Tetragonal Ag8P from first principles

The starting structure is a calculated one from the Alexandria database (agm003268456).

Our DFT code relaxed the cell in r2SCAN, with our DFT code's soft PAW datasets, plane waves to 500 eV, Gaussian smearing of 0.1 eV. A copy was also relaxed with PBEsol (our DFT code) and the machine-learned potential PET-OMat-S.

Computing times, on virtual CPUs of a shared AMD EPYC server
Method | k-points | One run
r2SCAN (our DFT code) | 9×9×9 | 89 s on 1 CPU
r2SCAN (GPAW) | 9×9×9 | not given
PBEsol (our DFT code) | 9×9×9 | 57 s on 1 CPU
OFR2 (VASP) | 9×9×9 | not given
r2SCAN (our DFT code, second run) | 9×9×9 | 42 s on 1 CPU
HSE06 (our DFT code) | 9×9×9 | 45 s on 16 CPUs
HSE12s (our DFT code) | 9×9×9 | 49 s on 16 CPUs
PET-OMat-S | n/a | under 1 s on 1 CPU
One run is the wall time to compute the 9-atom cell from scratch, at fixed geometry with those k-points, plus any analysis of its bands, orbitals and charges, which differs between methods.

The formation energy's elemental references include orthorhombic P. The density of states is a broadened average over interpolated bands, and can be 20% or more from the value at the Fermi level itself.

Tetragonal, I4/mmm (No. 139), with a = 8.648 Å, c = 4.116 Å
P 2a (0, 0, 0)
Ag 8h (0.334, 0.334, 0), 8i (0, 0.332, 0)

Formation energy (eV/atom): r2SCAN gives 0.087, PBEsol gives 0.072, PET-OMat-S gives 0.079
Volume per atom (Å³): r2SCAN gives 17.10, PBEsol gives 16.46, PET-OMat-S gives 17.61
Bulk modulus (GPa): PBEsol gives 119, PET-OMat-S gives 87
Density of states at E_F (states/eV per atom): r2SCAN gives 0.26, PBEsol gives 0.27
Shear modulus (GPa): PBEsol gives 28, PET-OMat-S gives 15
Debye temperature from elasticity (K): PBEsol gives 223, PET-OMat-S gives 164
Highest phonon at Γ (cm⁻¹): PBEsol gives 161, PET-OMat-S gives 140

It has no band gap in r2SCAN. It has none in HSE06 or HSE12s either.

At 0 K, PBEsol finds no imaginary vibration at the zone centre, though PET-OMat-S finds it unstable, with imaginary vibration in a supercell of 72 atoms (down to 56i cm⁻¹). In r2SCAN it is unstable against its elements.